Relaxed structures: HgSnBi2

Hydrostatic pressure was applied to HgSnBi2. The atoms and the lattice relaxed at each pressure.

HgSnBi2 (Fm-3m), relaxed in PBEsol:
{"group": "Fm-3m", "cell": {"a": 7.619}, "sites": [["Bi", "8c", 0.25, 0.25, 0.25], ["Hg", "4a", 0, 0, 0], ["Sn", "4b", 0, 0, 0.5]]}

HgSnBi2 (Fm-3m), relaxed in HSE06:
{"group": "Fm-3m", "cell": {"a": 7.68}, "sites": [["Bi", "8c", 0.25, 0.25, 0.25], ["Hg", "4a", 0, 0, 0], ["Sn", "4b", 0, 0, 0.5]]}

HgSnBi2 (Fm-3m), at 1.5 GPa, relaxed in r2SCAN:
{"group": "Fm-3m", "cell": {"a": 7.654}, "sites": [["Bi", "8c", 0.25, 0.25, 0.25], ["Hg", "4a", 0, 0, 0], ["Sn", "4b", 0, 0, 0.5]]}

HgSnBi2 (Fm-3m), at 1.5 GPa, relaxed in PBEsol:
{"group": "Fm-3m", "cell": {"a": 7.556}, "sites": [["Bi", "8c", 0.25, 0.25, 0.25], ["Hg", "4a", 0, 0, 0], ["Sn", "4b", 0, 0, 0.5]]}

HgSnBi2 (Fm-3m), at 1.5 GPa, relaxed in HSE06:
{"group": "Fm-3m", "cell": {"a": 7.612}, "sites": [["Bi", "8c", 0.25, 0.25, 0.25], ["Hg", "4a", 0, 0, 0], ["Sn", "4b", 0, 0, 0.5]]}

HgSnBi2 (Fm-3m), at 3 GPa, relaxed in r2SCAN:
{"group": "Fm-3m", "cell": {"a": 7.592}, "sites": [["Bi", "8c", 0.25, 0.25, 0.25], ["Hg", "4a", 0, 0, 0], ["Sn", "4b", 0, 0, 0.5]]}

HgSnBi2 (Fm-3m), at 3 GPa, relaxed in PBEsol:
{"group": "Fm-3m", "cell": {"a": 7.5}, "sites": [["Bi", "8c", 0.25, 0.25, 0.25], ["Hg", "4a", 0, 0, 0], ["Sn", "4b", 0, 0, 0.5]]}

HgSnBi2 (Fm-3m), at 3 GPa, relaxed in HSE06:
{"group": "Fm-3m", "cell": {"a": 7.551}, "sites": [["Bi", "8c", 0.25, 0.25, 0.25], ["Hg", "4a", 0, 0, 0], ["Sn", "4b", 0, 0, 0.5]]}

HgSnBi2 (Fm-3m), at 4.5 GPa, relaxed in r2SCAN:
{"group": "Fm-3m", "cell": {"a": 7.537}, "sites": [["Bi", "8c", 0.25, 0.25, 0.25], ["Hg", "4a", 0, 0, 0], ["Sn", "4b", 0, 0, 0.5]]}

HgSnBi2 (Fm-3m), at 4.5 GPa, relaxed in PBEsol:
{"group": "Fm-3m", "cell": {"a": 7.449}, "sites": [["Bi", "8c", 0.25, 0.25, 0.25], ["Hg", "4a", 0, 0, 0], ["Sn", "4b", 0, 0, 0.5]]}

HgSnBi2 (Fm-3m), at 4.5 GPa, relaxed in HSE06:
{"group": "Fm-3m", "cell": {"a": 7.496}, "sites": [["Bi", "8c", 0.25, 0.25, 0.25], ["Hg", "4a", 0, 0, 0], ["Sn", "4b", 0, 0, 0.5]]}
